Relaxed structures: Sr5N2S2

Films of Sr5N2S2 with (010) faces were cut to different thicknesses. Each has the bulk's composition, and bare surfaces. Indices refer to the conventional cell of the ordered crystal (C2/m). The in-plane lattice was held at the bulk's, and all atoms relaxed.

The (010) surface of Sr5N2S2 (C2/m), 4.9 Å film, relaxed in PBEsol:
18
Lattice="11.2914 0.0002 0 -0.0139 7.973 0 0 0 15.4373" pbc="T T F"
Sr 9.28 1.753 6.209
Sr 1.998 6.22 6.209
S 1.568 1.187 6.272
S 9.71 6.787 6.272
Sr 4.321 0.86 6.997
N 6.86 1.632 7.027
N 4.417 6.341 7.027
Sr 6.957 7.114 6.997
Sr 5.639 3.987 7.052
Sr 0 0 8.385
N 10.07 2.354 8.41
Sr 1.318 3.127 8.44
Sr 9.959 4.846 8.44
N 1.208 5.619 8.41
Sr 7.65 2.234 9.228
S 4.071 2.8 9.165
S 7.207 5.173 9.165
Sr 3.627 5.74 9.228

The (010) surface of Sr5N2S2 (C2/m), 7.3 Å film, relaxed in PBEsol:
27
Lattice="11.2914 0.0002 0 -0.0139 7.973 0 0 0 17.8746" pbc="T T F"
Sr 4.259 0.828 6.531
Sr 9.614 1.737 6.514
Sr 1.663 6.236 6.514
Sr 7.019 7.146 6.531
S 1.383 1.263 6.574
N 6.813 1.601 6.582
Sr 5.639 3.987 6.566
N 4.465 6.372 6.582
S 9.894 6.711 6.574
Sr 0 0 8.937
Sr 7.274 2.18 8.937
N 9.935 2.358 8.937
S 4.279 2.764 8.937
Sr 1.394 3.053 8.937
Sr 9.883 4.921 8.937
S 6.998 5.209 8.937
N 1.342 5.616 8.937
Sr 4.003 5.793 8.937
Sr 4.259 0.828 11.343
S 1.383 1.263 11.301
N 6.813 1.601 11.293
Sr 5.639 3.987 11.309
N 4.465 6.372 11.293
S 9.894 6.711 11.301
Sr 7.019 7.146 11.343
Sr 9.614 1.737 11.361
Sr 1.663 6.236 11.361

The (010) surface of Sr5N2S2 (C2/m), 7.3 Å film, relaxed in r2SCAN:
27
Lattice="11.4357 -0.0089 0 -0.0205 8.0676 0 0 0 17.8746" pbc="T T F"
Sr 4.319 0.828 6.511
Sr 9.729 1.739 6.494
Sr 5.708 4.029 6.547
Sr 1.686 6.32 6.494
Sr 7.096 7.231 6.511
S 1.41 1.281 6.552
N 6.899 1.616 6.565
N 4.516 6.442 6.565
S 10.005 6.778 6.552
Sr 0 0 8.937
Sr 7.369 2.214 8.937
N 10.055 2.376 8.937
S 4.323 2.794 8.937
Sr 1.405 3.093 8.937
Sr 10.01 4.966 8.937
S 7.092 5.264 8.937
N 1.36 5.683 8.937
Sr 4.046 5.844 8.937
S 1.41 1.281 11.322
N 6.899 1.616 11.309
Sr 5.708 4.029 11.328
N 4.516 6.442 11.309
S 10.005 6.778 11.322
Sr 4.319 0.828 11.363
Sr 9.729 1.739 11.38
Sr 1.686 6.32 11.38
Sr 7.096 7.231 11.363

The (010) surface of Sr5N2S2 (C2/m), 9.7 Å film, relaxed in PBEsol:
36
Lattice="11.2914 0.0002 0 -0.0139 7.973 0 0 0 20.3119" pbc="T T F"
Sr 9.556 1.769 6.439
Sr 1.721 6.204 6.439
S 1.411 1.231 6.507
S 9.866 6.742 6.507
Sr 4.265 0.824 6.621
Sr 7.012 7.149 6.621
N 6.809 1.614 6.688
Sr 5.639 3.987 6.657
N 4.469 6.359 6.688
Sr 0 0 8.831
N 9.976 2.417 8.766
Sr 1.377 3.048 8.818
Sr 9.901 4.925 8.818
N 1.302 5.556 8.766
Sr 7.285 2.17 9.033
S 4.28 2.749 9.012
S 6.997 5.224 9.012
Sr 3.992 5.803 9.033
S 1.358 1.237 11.3
Sr 9.645 1.816 11.279
Sr 1.633 6.157 11.279
S 9.919 6.736 11.3
Sr 4.262 0.939 11.494
N 6.954 1.57 11.546
Sr 5.639 3.987 11.481
N 4.323 6.404 11.546
Sr 7.015 7.035 11.494
N 10.121 2.373 13.624
N 1.156 5.601 13.624
Sr 0 0 13.655
Sr 1.373 3.163 13.691
Sr 9.904 4.811 13.691
S 4.228 2.756 13.805
S 7.05 5.218 13.805
Sr 7.374 2.217 13.873
Sr 3.903 5.756 13.873

The (010) surface of Sr5N2S2 (C2/m), 9.7 Å film, relaxed in r2SCAN:
36
Lattice="11.4357 -0.0089 0 -0.0205 8.0676 0 0 0 20.3119" pbc="T T F"
Sr 9.657 1.775 6.41
Sr 1.758 6.284 6.41
S 1.445 1.249 6.473
S 9.97 6.81 6.473
Sr 4.328 0.826 6.597
Sr 5.708 4.029 6.633
Sr 7.087 7.233 6.597
N 6.894 1.63 6.662
N 4.521 6.428 6.662
Sr 0 0 8.805
N 10.093 2.437 8.757
Sr 1.388 3.089 8.803
Sr 10.027 4.97 8.803
N 1.322 5.622 8.757
Sr 7.377 2.208 9.029
S 4.326 2.78 9.011
S 7.089 5.279 9.011
Sr 4.038 5.851 9.029
S 1.381 1.25 11.301
Sr 9.766 1.813 11.283
Sr 1.649 6.246 11.283
S 10.034 6.809 11.301
Sr 4.32 0.941 11.508
Sr 5.708 4.029 11.507
Sr 7.095 7.118 11.508
N 7.05 1.584 11.555
N 4.365 6.475 11.555
Sr 0 0 13.679
N 10.249 2.39 13.65
Sr 1.379 3.203 13.715
Sr 10.036 4.856 13.715
N 1.166 5.669 13.65
S 4.263 2.781 13.839
S 7.152 5.278 13.839
Sr 7.486 2.246 13.902
Sr 3.929 5.813 13.902
